MgThBr6 (C2/m)

This crystal was derived from CaThI6 (C2/m) by replacing I by Br, then replacing Ca by Mg.

Method
r2SCAN+D3(BJ): meta-GGA DFT (our DFT code), gave the structure
HSE06+D3(BJ): hybrid DFT (our DFT code), relaxed for itself
rVV10: plane-wave DFT (our DFT code), relaxed for itself

Computing times, on virtual CPUs of a shared AMD EPYC server
Method | k-points | One run
r2SCAN+D3(BJ) (our DFT code) | 4×4×4 | 44 s on 1 CPU
rVV10 (our DFT code) | 4×4×4 | 23 s on 1 CPU
r2SCAN+rVV10 (VASP) | 4×4×4 | not given
TASK (VASP) | 4×4×4 | not given
DD-RSH-CAM (our DFT code) | 2×2×2 | 40 s on 1 CPU
HSE06+D3(BJ) (our DFT code) | 3×3×3 | 42 s on 1 CPU
One run is the wall time to compute the 8-atom cell from scratch, at fixed geometry with those k-points, plus any analysis of its bands, orbitals and charges, which differs between methods. One run of DD-RSH-CAM (our DFT code) leaves out the run for its permittivity. Semilocal runs correct the energies, forces and stresses of HSE06+D3(BJ) (our DFT code) for a coarse k-mesh, and a single run's time leaves them out.

Spin-orbit coupling is left out of the properties listed below, though the crystal holds Th. The formation energy's elemental references include the Br2 molecule. HSE06+D3(BJ) (our DFT code): In tests on layered crystals, this functional made a layer's own lattice about 1% too small, and put the layers about 3% too close. The HSE06+D3(BJ) k-mesh is coarse, which can put its gap about 0.05 eV off.

Structure
data_MgThBr6
_symmetry_space_group_name_H-M 'C2/m'
_symmetry_Int_Tables_number 12
_cell_length_a 6.831
_cell_length_b 11.787
_cell_length_c 6.825
_cell_angle_alpha 90
_cell_angle_beta 108.01
_cell_angle_gamma 90
loop_
_atom_site_label
_atom_site_fract_x
_atom_site_fract_y
_atom_site_fract_z
Mg1 0 0 0
Br1 0.7517 0 0.2426
Br2 0.2315 0.1608 0.2362
Th1 0 0.5 0.5

Th has 6 Br at 2.81 to 2.86 Å; Mg has 6 Br at 2.67 to 2.71 Å.

Properties
Property | r2SCAN+D3(BJ) | HSE06+D3(BJ) | rVV10
Band gap (eV) | 4.02 | 4.56 | 3.35
Formation energy (eV/atom) | −2.032 | n/a | −1.899
Volume per atom (Å³) | 32.66 | 31.31 | 32.67
Bulk modulus (GPa) | n/a | 21 | 21
Harmonic-mean electron mass (m_e) | n/a | 0.856 | 1.409
Harmonic-mean hole mass (m_e) | 1.56 | 1.40 | 1.50

In r2SCAN+D3(BJ) the gap is nearly direct; the valence edge is mainly Br p; the conduction edge is mainly Th d. The hybrid DD-RSH-CAM in our DFT code disagrees on the band gap, giving 5.74 eV.

Stability
At 0 K, r2SCAN+D3(BJ) finds no imaginary vibration at the zone centre.